Computed properties of Ba3TaNbCrO9 (P3m1)

This crystal was modelled from Ba3Ta2CrO9 (P-3m1) by replacing 50% of the Ta by Nb in an ordered pattern.

Method
Structure relaxed by r2SCAN in our DFT code. Also run on that structure: the hybrid HSE06 (our DFT code). Relaxed separately: PBEsol (our DFT code) and the machine-learned potential SevenNet-0.

Computing times, on virtual CPUs of a shared AMD EPYC server
Method | k-points | One run
r2SCAN (our DFT code) | 6×6×4 | 3.2 min on 1 CPU
r2SCAN (VASP) | 6×6×4 | not given
PBEsol (our DFT code) | 6×6×4 | 2 min on 1 CPU
OFR2 (VASP) | 6×6×4 | not given
r2SCAN+rVV10 (our DFT code) | 6×6×4 | 1.8 min on 1 CPU
HSE06 (our DFT code) | 6×6×4 | 5.5 min on 8 CPUs
SevenNet-0 | n/a | under 1 s on 1 CPU
PBEsol+DMFT (w2dynamics) | 8×8×6 | not given
One run is the wall time to compute the 15-atom cell from scratch, at fixed geometry with those k-points, plus any analysis of its bands, orbitals and charges, which differs between methods. DMFT's k-points and times are for primitive cells, which can have fewer atoms, and one run covers its bands and all the iterations of its loop.

A machine-learned potential finds that this structure, once disturbed, distorts and gains at least 12 meV per atom. r2SCAN tends to overstate a metal's moments. HSE06 tends to make a metal's bands too wide and its moments too large, so a GGA is often nearer to measurement. The density of states is a broadened average over interpolated bands, and can be 20% or more from the value at the Fermi level itself. The spins were started parallel, and another order may lie lower.

Properties
Property | r2SCAN | HSE06 | PBEsol | SevenNet-0
Formation energy (eV/atom) | −3.107 | n/a | −2.898 | n/a
Spin moment per atom (μB) | 0.13 | 0.13 | 0.13 | n/a
Volume per atom (Å³) | 13.30 | n/a | 12.97 | 14.32
Density of states within 0.4 eV of E_F (states/eV per atom) | 0.14 | 0.08 | 0.13 | n/a

It has no band gap in r2SCAN. It has none in HSE06 either. Dynamical mean-field theory (PBEsol+DMFT in w2dynamics; U = 5.7 eV and J = 0.7 eV on Cr d; U = 3.1 eV and J = 0.48 eV on Nb d; a static U of 8 eV on O p) describes the paramagnet at 600 K. Such results depend on U and J, and some true Mott insulators stay metals. The paramagnet is a metal whose carriers scatter off the localised d electrons of Cr, so no mass enhancement is given. It has unscreened d moments of up to 2.8 μB.

Stability
At 0 K, PBEsol finds no imaginary vibration at the zone centre, though SevenNet-0 finds it unstable against strain.

Structure
The crystal is trigonal (P3m1). Its primitive cell in fractional coordinates:
a, b, c = 5.728, 5.728, 7.023 Å; α, β, γ = 90°, 90°, 120°
O 0.5016 0.0033 0.0017
O 0.9967 0.4984 0.0017
O 0.5016 0.4984 0.0017
O 0.1659 0.8341 0.6662
O 0.8324 0.1676 0.332
O 0.1659 0.3318 0.6662
O 0.8324 0.6647 0.332
O 0.6682 0.8341 0.6662
O 0.3353 0.1676 0.332
Cr 0 0 0.5017
Ba 0 0 0.9988
Ba 0.3333 0.6667 0.338
Ba 0.6667 0.3333 0.6634
Nb 0.3333 0.6667 0.8238
Ta 0.6667 0.3333 0.1746